Relaxed structures: ScGaAl2N4

Films of ScGaAl2N4 with (010) faces were cut to different thicknesses. Each has the bulk's composition, and bare surfaces. Indices refer to the conventional cell of the ordered crystal (Cm). On the hexagonal axes of the simpler crystal in which Sc and Ga aren't told apart, (010) is of the type {11-20}. The in-plane lattice was held at the bulk's, and all atoms relaxed.

The (010) surface of ScGaAl2N4 (Cm), 4.9 Å film, relaxed in PBE (VASP):
24
Lattice="10.4433 0 0 -0.0023 5.6188 0 0 0 16.2444" pbc="T T F"
N 5.978 0.926 6.421
Sc 0.06 4.635 6.369
N 0.671 0.956 6.497
N 8.536 4.687 6.596
N 3.204 4.752 6.589
Al 7.753 0.687 6.735
Ga 5.082 4.928 6.675
Al 2.455 0.804 6.764
Ga 10.437 1.842 8.122
N 3.168 1.915 8.122
Sc 5.311 1.943 8.122
N 8.382 1.872 8.122
N 0.695 3.701 8.122
Al 2.591 3.746 8.122
Al 7.91 3.765 8.122
N 5.954 3.892 8.122
Al 7.753 0.687 9.509
Al 2.455 0.804 9.48
N 8.536 4.687 9.648
Ga 5.082 4.928 9.57
N 0.671 0.956 9.748
N 3.204 4.752 9.656
N 5.978 0.926 9.823
Sc 0.06 4.635 9.875

The (010) surface of ScGaAl2N4 (Cm), 6.5 Å film, relaxed in PBE (VASP):
32
Lattice="10.4433 0 0 -0.0023 5.6188 0 0 0 17.8666" pbc="T T F"
Sc 0.065 4.637 6.317
N 5.976 0.902 6.421
N 0.679 0.935 6.511
N 3.214 4.748 6.649
N 8.558 4.722 6.631
Ga 5.086 4.913 6.726
Al 7.74 0.7 6.794
Al 2.444 0.772 6.88
Ga 10.426 1.88 8.044
Sc 5.276 1.908 8.083
N 8.385 1.891 8.114
N 0.702 3.709 8.054
Al 2.594 3.714 8.098
Al 7.859 3.765 8.055
N 5.934 3.86 8.109
N 3.161 1.893 8.155
N 8.382 4.703 9.711
N 5.924 0.899 9.813
Al 7.817 0.905 9.769
Al 2.638 0.956 9.811
N 0.714 1.05 9.758
Sc 0.053 4.718 9.784
N 3.162 4.701 9.752
Ga 5.203 4.69 9.822
Al 7.665 3.582 10.987
Ga 10.309 2.103 11.141
Al 2.517 3.51 11.073
N 3.337 1.912 11.235
N 8.437 1.939 11.217
N 0.754 3.712 11.446
N 5.899 3.744 11.355
Sc 5.288 1.828 11.55

The (010) surface of ScGaAl2N4 (Cm), 8.1 Å film, relaxed in PBE (VASP):
40
Lattice="10.4433 0 0 -0.0023 5.6188 0 0 0 19.4888" pbc="T T F"
Sc 0.056 4.623 6.312
N 6.006 0.89 6.376
N 0.669 0.926 6.508
N 8.559 4.699 6.674
N 3.226 4.755 6.65
Ga 5.094 4.916 6.697
Al 7.759 0.686 6.808
Al 2.435 0.773 6.867
Sc 5.277 1.912 8.011
N 0.71 3.692 8.034
N 8.385 1.884 8.142
Ga 10.427 1.867 8.063
Al 2.597 3.733 8.123
Al 7.856 3.761 8.123
N 5.928 3.859 8.103
N 3.161 1.903 8.154
N 5.921 0.935 9.744
Al 7.827 0.905 9.744
N 0.662 1.034 9.744
Al 2.58 0.978 9.744
Sc 0.028 4.669 9.744
N 3.149 4.703 9.744
Ga 5.208 4.73 9.744
N 8.36 4.668 9.744
N 3.161 1.903 11.335
N 8.385 1.884 11.347
Ga 10.427 1.867 11.425
Al 2.597 3.733 11.365
Al 7.856 3.761 11.366
N 5.928 3.859 11.386
Sc 5.277 1.912 11.478
N 0.71 3.692 11.455
Al 2.435 0.773 12.622
Al 7.759 0.686 12.681
N 8.559 4.699 12.815
N 3.226 4.755 12.838
Ga 5.094 4.916 12.792
N 0.669 0.926 12.981
N 6.006 0.89 13.113
Sc 0.056 4.623 13.177
